Relaxed structures: TaFePt2

One point defect at a time was put into TaFePt2: Fe vacancy; Pt-on-Fe antisite. The perfect cell has 36 atoms. Its lattice was held, and the atoms relaxed.

A neutral Fe vacancy in TaFePt2 (I4/mmm), 36-atom cell, spin-polarized, relaxed in r2SCAN:
{"group": "I4/mmm", "cell": {"a": 11.634, "c": 7.913}, "sites": [["Fe", "8h", 0.1694, 0.1694, 0], ["Fe", "8j", 0, 0.3328, 0.5], ["Pt", "4d", 0, 0.5, 0.25], ["Pt", "16k", 0.167, 0.333, 0.25], ["Pt", "16n", 0, 0.1661, 0.2489], ["Ta", "2a", 0, 0, 0], ["Ta", "8h", 0.1629, 0.1629, 0.5], ["Ta", "8i", 0, 0.333, 0]]}

A neutral Fe vacancy in TaFePt2 (I4/mmm), 36-atom cell, spin-polarized, relaxed in PBEsol:
{"group": "I4/mmm", "cell": {"a": 11.487, "c": 7.897}, "sites": [["Fe", "8h", 0.1694, 0.1694, 0], ["Fe", "8j", 0, 0.3314, 0.5], ["Pt", "4d", 0, 0.5, 0.25], ["Pt", "16k", 0.1669, 0.3331, 0.25], ["Pt", "16n", 0, 0.1665, 0.2483], ["Ta", "2a", 0, 0, 0], ["Ta", "8h", 0.1645, 0.1645, 0.5], ["Ta", "8i", 0, 0.3327, 0]]}

A neutral Pt-on-Fe antisite in TaFePt2 (I4/mmm), 36-atom cell, spin-polarized, relaxed in r2SCAN:
{"group": "I4/mmm", "cell": {"a": 11.634, "c": 7.913}, "sites": [["Fe", "8h", 0.1678, 0.1678, 0], ["Fe", "8j", 0, 0.3338, 0.5], ["Pt", "2b", 0, 0, 0.5], ["Pt", "4d", 0, 0.5, 0.25], ["Pt", "16k", 0.1668, 0.3332, 0.25], ["Pt", "16n", 0, 0.1682, 0.2449], ["Ta", "2a", 0, 0, 0], ["Ta", "8h", 0.1671, 0.1671, 0.5], ["Ta", "8i", 0, 0.3336, 0]]}

A neutral Pt-on-Fe antisite in TaFePt2 (I4/mmm), 36-atom cell, spin-polarized, relaxed in PBEsol:
{"group": "I4/mmm", "cell": {"a": 11.487, "c": 7.897}, "sites": [["Fe", "8h", 0.1673, 0.1673, 0], ["Fe", "8j", 0, 0.3334, 0.5], ["Pt", "2b", 0, 0, 0.5], ["Pt", "4d", 0, 0.5, 0.25], ["Pt", "16k", 0.1667, 0.3333, 0.25], ["Pt", "16n", 0, 0.1684, 0.2456], ["Ta", "2a", 0, 0, 0], ["Ta", "8h", 0.1685, 0.1685, 0.5], ["Ta", "8i", 0, 0.3338, 0]]}
